Relaxed structures: LaTi2Rh2

One point defect at a time was put into LaTi2Rh2: Ti vacancy; La-on-Ti antisite; Ti-on-La antisite. The perfect cell has 25 atoms. Its lattice was held, and the atoms relaxed.

A neutral Ti vacancy in LaTi2Rh2 (I4/mmm), 25-atom cell, relaxed in r2SCAN:
{"group": "I-4", "cell": {"a": 9.617, "c": 10.776}, "sites": [["La", "2a", 0, 0, 0], ["La", "8g", 0.1007, 0.6923, 0.5047], ["Rh", "4e", 0, 0, 0.3753], ["Rh", "8g", 0.1039, 0.7023, 0.1292], ["Rh", "8g", 0.1062, 0.7132, 0.8777], ["Ti", "2c", 0, 0.5, 0.25], ["Ti", "8g", 0.0979, 0.1985, 0.2488], ["Ti", "8g", 0.0982, 0.2049, 0.746]]}

A neutral Ti vacancy in LaTi2Rh2 (I4/mmm), 25-atom cell, relaxed in PBEsol:
{"group": "I-4", "cell": {"a": 9.553, "c": 10.599}, "sites": [["La", "2a", 0, 0, 0], ["La", "8g", 0.1, 0.6931, 0.5042], ["Rh", "4e", 0, 0, 0.3753], ["Rh", "8g", 0.1033, 0.7021, 0.1282], ["Rh", "8g", 0.1049, 0.7102, 0.8773], ["Ti", "2c", 0, 0.5, 0.25], ["Ti", "8g", 0.0982, 0.2046, 0.7467], ["Ti", "8g", 0.0988, 0.1985, 0.2485]]}

A neutral La-on-Ti antisite in LaTi2Rh2 (I4/mmm), 25-atom cell, relaxed in r2SCAN:
{"group": "I-4", "cell": {"a": 9.617, "c": 10.776}, "sites": [["La", "2a", 0, 0, 0], ["La", "2d", 0, 0.5, 0.75], ["La", "8g", 0.1077, 0.7049, 0.4948], ["Rh", "4e", 0, 0, 0.3747], ["Rh", "8g", 0.0964, 0.7004, 0.1266], ["Rh", "8g", 0.1097, 0.7154, 0.8779], ["Ti", "2c", 0, 0.5, 0.25], ["Ti", "8g", 0.1001, 0.2029, 0.2541], ["Ti", "8g", 0.1012, 0.1895, 0.7515]]}

A neutral La-on-Ti antisite in LaTi2Rh2 (I4/mmm), 25-atom cell, relaxed in PBEsol:
{"group": "I-4", "cell": {"a": 9.553, "c": 10.599}, "sites": [["La", "2a", 0, 0, 0], ["La", "2d", 0, 0.5, 0.75], ["La", "8g", 0.1068, 0.704, 0.4951], ["Rh", "4e", 0, 0, 0.3755], ["Rh", "8g", 0.0968, 0.7005, 0.126], ["Rh", "8g", 0.1092, 0.7152, 0.878], ["Ti", "2c", 0, 0.5, 0.25], ["Ti", "8g", 0.0992, 0.2027, 0.2546], ["Ti", "8g", 0.1014, 0.1907, 0.7515]]}

A neutral Ti-on-La antisite in LaTi2Rh2 (I4/mmm), 25-atom cell, relaxed in r2SCAN:
{"group": "I4/m", "cell": {"a": 9.617, "c": 10.776}, "sites": [["La", "8h", 0.1015, 0.7016, 0.5], ["Rh", "4e", 0, 0, 0.3716], ["Rh", "16i", 0.0995, 0.7029, 0.1246], ["Ti", "2a", 0, 0, 0], ["Ti", "4d", 0, 0.5, 0.25], ["Ti", "16i", 0.0973, 0.1975, 0.2433]]}

A neutral Ti-on-La antisite in LaTi2Rh2 (I4/mmm), 25-atom cell, relaxed in PBEsol:
{"group": "I4/m", "cell": {"a": 9.553, "c": 10.599}, "sites": [["La", "8h", 0.1014, 0.7012, 0.5], ["Rh", "4e", 0, 0, 0.3729], ["Rh", "16i", 0.0999, 0.7024, 0.1242], ["Ti", "2a", 0, 0, 0], ["Ti", "4d", 0, 0.5, 0.25], ["Ti", "16i", 0.0976, 0.1977, 0.2439]]}
